Crystal record: Na3Li2InO4 (C2)

Na3Li2InO4 was derived from Li5AuO4 (C2/m) by replacing Au by In, then replacing 60% of the Li by Na in an ordered pattern.

We optimised the atoms and lattice with plane-wave r2SCAN, keeping the symmetry. For comparison we relaxed it with the hybrid HSE06 and PBEsol.

Computing times, on virtual CPUs of a shared AMD EPYC server
Method | k-points | One run
r2SCAN | 6×6×6 | 80 s on 1 CPU
PBEsol | 6×6×6 | 49 s on 1 CPU
r2SCAN+D3(BJ)-ATM | 6×6×6 | 3.2 min on 1 CPU
DD-r2SCANH+SOC | 4×4×3 | 5.5 min on 4 CPUs
HSE06 | 4×4×4 | 2.1 min on 1 CPU
One run is the wall time to compute the 10-atom cell from scratch, at fixed geometry with those k-points, plus any analysis of its bands, orbitals and charges, which differs between methods. One run of DD-r2SCANH+SOC leaves out the run for its permittivity. Semilocal runs correct the energies, forces and stresses of HSE06 for a coarse k-mesh, and a single run's time leaves them out.

A machine-learned potential finds that this structure, once disturbed, distorts and gains at least 18 meV per atom. The HSE06 k-mesh is coarse, which can put its gap about 0.05 eV off.

Band gap (eV): r2SCAN gives 1.54, HSE06 gives 2.40, PBEsol gives 1.14
Formation energy (eV/atom): r2SCAN gives −1.572, HSE06 gives −1.426, PBEsol gives −1.441
Volume per atom (Å³): r2SCAN gives 14.01, HSE06 gives 14.15, PBEsol gives 14.09
Harmonic-mean electron mass (m_e): r2SCAN gives 0.422, HSE06 gives 0.436, PBEsol gives 0.386
Long-wavelength refractive index: r2SCAN gives 1.78, PBEsol gives 1.87

In r2SCAN the gap is indirect; the valence edge is mainly O p. The hybrid DD-r2SCANH+SOC in a DFT program disagrees on the band gap, giving 3.77 eV.

At 0 K, r2SCAN finds it unstable, with imaginary vibration at the zone centre (down to 158i cm⁻¹).

The crystal is monoclinic (C2). Its primitive cell in extended XYZ format, in Å:
10
Lattice="2.663 -5.1987 -0.058 2.663 5.1987 -0.058 -1.2721 0 5.0893" pbc="T T T"
Na 2.663 -5.154 -0.058
Na 2.663 2.301 -0.058
Na 2.027 -3.084 2.487
Li 2.663 -2.23 -0.058
Li 2.027 2.8 2.487
O 2.791 -1.457 3.802
O 1.126 1.552 1.357
O 1.263 -1.457 1.171
O 2.928 1.552 3.616
In 2.027 -0.022 2.487